Relaxed structures: AgCuIn2Se4

Films of AgCuIn2Se4 with (100) faces were cut to different thicknesses. Each has the bulk's composition, and bare surfaces. Indices refer to the conventional cell of the ordered crystal (I-42m). On the tetragonal axes of the simpler crystal in which Cu and Ag aren't told apart, (100) is of the type {110}. The in-plane lattice was held at the bulk's, and all atoms relaxed.

AgCuIn2Se4 (I-42m), relaxed in r2SCAN+D3(BJ):
{"group": "I-42m", "cell": {"a": 5.916, "c": 11.782}, "sites": [["Ag", "2a", 0, 0, 0], ["Cu", "2b", 0, 0, 0.5], ["In", "4d", 0, 0.5, 0.25], ["Se", "8i", 0.2337, 0.2337, 0.6177]]}

The (100) surface of AgCuIn2Se4 (I-42m), 5.9 Å film, relaxed in r2SCAN:
16
Lattice="5.9491 0 0 0 11.847 0 0 0 18.7382" pbc="T T F"
Se 1.655 1.395 6.093
Se 4.294 10.452 6.093
Cu 2.975 0 7.444
In 0.501 2.367 7.983
In 5.448 9.481 7.983
Ag 2.975 5.924 8.808
Se 4.173 1.562 9.135
Se 1.776 10.285 9.135
Se 1.198 4.361 9.603
Se 4.751 7.486 9.603
Ag 0 0 9.93
In 3.476 3.557 10.755
In 2.473 8.29 10.755
Cu 0 5.924 11.294
Se 4.63 4.529 12.645
Se 1.319 7.318 12.645

The (100) surface of AgCuIn2Se4 (I-42m), 5.9 Å film, relaxed in PBEsol:
16
Lattice="5.9143 0 0 0 11.7064 0 0 0 18.7382" pbc="T T F"
Se 1.649 1.324 6.103
Se 4.266 10.382 6.103
Cu 2.957 0 7.519
In 0.517 2.307 8.002
In 5.397 9.399 8.002
Ag 2.957 5.853 8.857
Se 4.13 1.531 9.124
Se 1.785 10.176 9.124
Se 1.172 4.322 9.614
Se 4.742 7.384 9.614
Ag 0 0 9.881
In 3.475 3.546 10.736
In 2.44 8.16 10.736
Cu 0 5.853 11.219
Se 4.606 4.529 12.636
Se 1.308 7.177 12.636

The (100) surface of AgCuIn2Se4 (I-42m), 5.9 Å film, relaxed in r2SCAN+D3(BJ):
16
Lattice="5.9165 0 0 0 11.7807 0 0 0 18.7382" pbc="T T F"
Se 1.643 1.382 6.095
Se 4.273 10.398 6.095
Cu 2.958 0 7.463
In 0.475 2.344 7.979
In 5.441 9.436 7.979
Ag 2.958 5.89 8.775
Se 4.134 1.544 9.156
Se 1.783 10.237 9.156
Se 1.175 4.346 9.582
Se 4.741 7.434 9.582
Ag 0 0 9.963
In 3.434 3.546 10.759
In 2.483 8.234 10.759
Cu 0 5.89 11.275
Se 4.601 4.508 12.644
Se 1.315 7.273 12.644

The (100) surface of AgCuIn2Se4 (I-42m), 8.9 Å film, relaxed in r2SCAN:
24
Lattice="5.9491 0 0 0 11.847 0 0 0 21.6983" pbc="T T F"
Se 1.726 1.477 6.123
Se 4.223 10.37 6.123
Cu 2.975 0 7.456
In 0.342 2.24 7.949
In 5.607 9.607 7.949
Ag 2.975 5.924 8.737
Se 4.257 1.308 9.221
Se 1.692 10.539 9.221
Se 1.215 4.346 9.434
Se 4.734 7.501 9.434
Ag 0 0 10.849
In 2.975 2.959 10.849
Cu 0 5.924 10.849
In 2.975 8.889 10.849
Se 4.734 4.346 12.264
Se 1.215 7.501 12.264
Se 1.692 1.308 12.477
Se 4.257 10.539 12.477
Ag 2.975 5.924 12.961
In 5.607 2.24 13.749
In 0.342 9.607 13.749
Cu 2.975 0 14.242
Se 4.223 1.477 15.576
Se 1.726 10.37 15.576

The (100) surface of AgCuIn2Se4 (I-42m), 8.9 Å film, relaxed in PBEsol:
24
Lattice="5.9143 0 0 0 11.7064 0 0 0 21.6983" pbc="T T F"
Se 1.73 1.434 6.138
Se 4.185 10.272 6.138
Cu 2.957 0 7.511
In 0.353 2.176 7.979
In 5.561 9.531 7.979
Ag 2.957 5.853 8.808
Se 4.226 1.252 9.236
Se 1.688 10.455 9.236
Se 1.189 4.305 9.438
Se 4.725 7.401 9.438
Ag 0 0 10.849
In 2.957 2.933 10.849
Cu 0 5.853 10.849
In 2.957 8.774 10.849
Se 4.725 4.305 12.26
Se 1.189 7.401 12.26
Se 1.688 1.252 12.462
Se 4.226 10.455 12.462
Ag 2.957 5.853 12.89
In 5.561 2.176 13.72
In 0.353 9.531 13.72
Cu 2.957 0 14.187
Se 4.185 1.434 15.56
Se 1.73 10.272 15.56

The (100) surface of AgCuIn2Se4 (I-42m), 8.9 Å film, relaxed in r2SCAN+D3(BJ):
24
Lattice="5.9165 0 0 0 11.7807 0 0 0 21.6983" pbc="T T F"
Se 1.722 1.472 6.122
Se 4.195 10.309 6.122
Cu 2.958 0 7.474
In 0.334 2.225 7.946
In 5.582 9.556 7.946
Ag 2.958 5.89 8.725
Se 4.23 1.298 9.229
Se 1.687 10.482 9.229
Se 1.2 4.322 9.43
Se 4.716 7.459 9.43
Ag 0 0 10.849
In 2.958 2.951 10.849
Cu 0 5.89 10.849
In 2.958 8.829 10.849
Se 4.716 4.322 12.269
Se 1.2 7.459 12.269
Se 1.687 1.298 12.47
Se 4.23 10.482 12.47
Ag 2.958 5.89 12.973
In 5.582 2.225 13.753
In 0.334 9.556 13.753
Cu 2.958 0 14.225
Se 4.195 1.472 15.576
Se 1.722 10.309 15.576

The (100) surface of AgCuIn2Se4 (I-42m), 11.8 Å film, relaxed in r2SCAN:
32
Lattice="5.9491 0 0 0 11.847 0 0 0 24.6585" pbc="T T F"
Se 1.669 1.462 6.096
Se 4.28 10.385 6.096
Cu 2.975 0 7.373
In 0.385 2.268 7.978
In 5.564 9.579 7.978
Ag 2.975 5.924 8.82
Se 4.209 1.363 9.147
Se 1.74 10.484 9.147
Se 1.213 4.328 9.502
Se 4.736 7.519 9.502
Ag 0 0 10.592
In 3.037 2.961 10.881
Cu 0 5.924 10.911
In 2.912 8.886 10.881
Se 4.513 4.578 12.308
Se 1.436 7.269 12.308
Se 1.539 1.345 12.351
Se 4.41 10.502 12.351
Cu 2.975 0 13.748
In 0.062 2.963 13.778
In 5.887 8.884 13.778
Ag 2.975 5.924 14.066
Se 4.187 1.596 15.156
Se 1.762 10.251 15.156
Se 1.235 4.561 15.511
Se 4.714 7.286 15.511
Ag 0 0 15.838
In 3.359 3.655 16.68
In 2.59 8.192 16.68
Cu 0 5.924 17.286
Se 4.643 4.461 18.563
Se 1.306 7.386 18.563

The (100) surface of AgCuIn2Se4 (I-42m), 11.8 Å film, relaxed in PBEsol:
32
Lattice="5.9143 0 0 0 11.7064 0 0 0 24.6585" pbc="T T F"
Se 1.641 1.413 6.128
Se 4.274 10.293 6.128
Cu 2.957 0 7.417
In 0.404 2.202 8.05
In 5.51 9.505 8.05
Ag 2.957 5.853 8.918
Se 4.152 1.326 9.155
Se 1.762 10.381 9.155
Se 1.177 4.299 9.539
Se 4.738 7.408 9.539
Ag 0 0 10.532
In 3.013 2.941 10.899
In 2.902 8.765 10.899
Cu 0 5.853 10.968
Se 1.502 1.291 12.312
Se 4.46 4.562 12.347
Se 1.455 7.144 12.347
Se 4.412 10.416 12.312
Cu 2.957 0 13.69
In 0.055 2.912 13.76
In 5.859 8.794 13.76
Ag 2.957 5.853 14.127
Se 4.134 1.555 15.12
Se 1.78 10.152 15.12
Se 1.195 4.527 15.504
Se 4.72 7.179 15.504
Ag 0 0 15.741
In 3.361 3.652 16.609
In 2.553 8.055 16.609
Cu 0 5.853 17.242
Se 4.598 4.44 18.531
Se 1.316 7.266 18.531

The (100) surface of AgCuIn2Se4 (I-42m), 11.8 Å film, relaxed in r2SCAN+D3(BJ):
32
Lattice="5.9165 0 0 0 11.7807 0 0 0 24.6585" pbc="T T F"
Se 1.659 1.457 6.099
Se 4.257 10.324 6.099
Cu 2.958 0 7.39
In 0.377 2.256 7.981
In 5.54 9.525 7.981
Ag 2.958 5.89 8.833
Se 4.178 1.355 9.156
Se 1.739 10.426 9.156
Se 1.194 4.304 9.51
Se 4.723 7.477 9.51
Ag 0 0 10.587
In 3.015 2.948 10.886
Cu 0 5.89 10.925
In 2.901 8.833 10.886
Se 1.523 1.333 12.345
Se 4.482 4.558 12.314
Se 1.435 7.223 12.314
Se 4.393 10.448 12.345
Cu 2.958 0 13.733
In 0.057 2.942 13.772
In 5.859 8.838 13.772
Ag 2.958 5.89 14.071
Se 4.152 1.587 15.149
Se 1.765 10.194 15.149
Se 1.219 4.535 15.503
Se 4.697 7.245 15.503
Ag 0 0 15.826
In 3.335 3.634 16.677
In 2.581 8.146 16.677
Cu 0 5.89 17.269
Se 4.618 4.433 18.559
Se 1.299 7.347 18.559

The (100) surface of AgCuIn2Se4 (I-42m), 14.8 Å film, relaxed in r2SCAN:
40
Lattice="5.9491 0 0 0 11.847 0 0 0 27.6187" pbc="T T F"
Se 1.677 1.457 6.088
Se 4.272 10.39 6.088
Cu 2.975 0 7.384
In 0.372 2.252 7.961
In 5.577 9.595 7.961
Ag 2.975 5.924 8.767
Se 4.225 1.331 9.163
Se 1.724 10.516 9.163
Se 1.229 4.321 9.462
Se 4.72 7.526 9.462
Ag 0 0 10.679
Cu 0 5.924 10.831
In 3.017 2.937 10.866
In 2.932 8.91 10.866
Se 4.565 4.532 12.243
Se 1.384 7.315 12.243
Se 1.562 1.365 12.399
Se 4.388 10.482 12.399
Cu 2.975 0 13.809
In 0 2.929 13.809
Ag 2.975 5.924 13.809
In 0 8.918 13.809
Se 4.388 1.365 15.219
Se 1.562 10.482 15.219
Se 1.384 4.532 15.376
Se 4.565 7.315 15.376
In 2.932 2.937 16.753
Cu 0 5.924 16.788
In 3.017 8.91 16.753
Ag 0 0 16.94
Se 4.72 4.321 18.156
Se 1.229 7.526 18.156
Se 1.724 1.331 18.456
Se 4.225 10.516 18.456
Ag 2.975 5.924 18.852
In 5.577 2.252 19.657
In 0.372 9.595 19.657
Cu 2.975 0 20.235
Se 4.272 1.457 21.53
Se 1.677 10.39 21.53

The (100) surface of AgCuIn2Se4 (I-42m), 14.8 Å film, relaxed in PBEsol:
40
Lattice="5.9143 0 0 0 11.7064 0 0 0 27.6187" pbc="T T F"
Se 1.67 1.419 6.124
Se 4.244 10.288 6.124
Cu 2.957 0 7.443
In 0.384 2.189 8.02
In 5.53 9.517 8.02
Ag 2.957 5.853 8.864
Se 4.183 1.282 9.185
Se 1.732 10.425 9.185
Se 1.204 4.281 9.499
Se 4.71 7.425 9.499
Ag 0 0 10.665
In 2.995 2.903 10.893
Cu 0 5.853 10.864
In 2.919 8.804 10.893
Se 4.534 4.502 12.266
Se 1.38 7.204 12.266
Se 1.54 1.306 12.393
Se 4.375 10.401 12.393
Cu 2.957 0 13.809
In 0 2.879 13.809
Ag 2.957 5.853 13.809
In 0 8.827 13.809
Se 4.375 1.306 15.226
Se 1.54 10.401 15.226
Se 1.38 4.502 15.352
Se 4.534 7.204 15.352
In 2.919 2.903 16.726
In 2.995 8.804 16.726
Cu 0 5.853 16.755
Ag 0 0 16.954
Se 4.71 4.281 18.12
Se 1.204 7.425 18.12
Se 1.732 1.282 18.433
Se 4.183 10.425 18.433
Ag 2.957 5.853 18.755
In 5.53 2.189 19.599
In 0.384 9.517 19.599
Cu 2.957 0 20.175
Se 4.244 1.419 21.494
Se 1.67 10.288 21.494

The (100) surface of AgCuIn2Se4 (I-42m), 14.8 Å film, relaxed in r2SCAN+D3(BJ):
40
Lattice="5.9165 0 0 0 11.7807 0 0 0 27.6187" pbc="T T F"
Se 1.674 1.454 6.099
Se 4.242 10.327 6.099
Cu 2.958 0 7.414
In 0.363 2.238 7.968
In 5.553 9.543 7.968
Ag 2.958 5.89 8.784
Se 4.2 1.319 9.183
Se 1.717 10.462 9.183
Se 1.212 4.295 9.474
Se 4.704 7.486 9.474
Ag 0 0 10.699
Cu 0 5.89 10.845
In 2.998 2.923 10.876
In 2.919 8.857 10.876
Se 4.539 4.51 12.251
Se 1.378 7.27 12.251
Se 1.553 1.355 12.405
Se 4.364 10.426 12.405
Cu 2.958 0 13.809
In 0 2.913 13.809
Ag 2.958 5.89 13.809
In 0 8.868 13.809
Se 4.364 1.355 15.214
Se 1.553 10.426 15.214
Se 1.378 4.51 15.368
Se 4.539 7.27 15.368
In 2.919 2.923 16.743
In 2.998 8.857 16.743
Cu 0 5.89 16.774
Ag 0 0 16.919
Se 4.704 4.295 18.145
Se 1.212 7.486 18.145
Se 1.717 1.319 18.436
Se 4.2 10.462 18.436
Ag 2.958 5.89 18.835
In 5.553 2.238 19.651
In 0.363 9.543 19.651
Cu 2.958 0 20.205
Se 4.242 1.454 21.52
Se 1.674 10.327 21.52
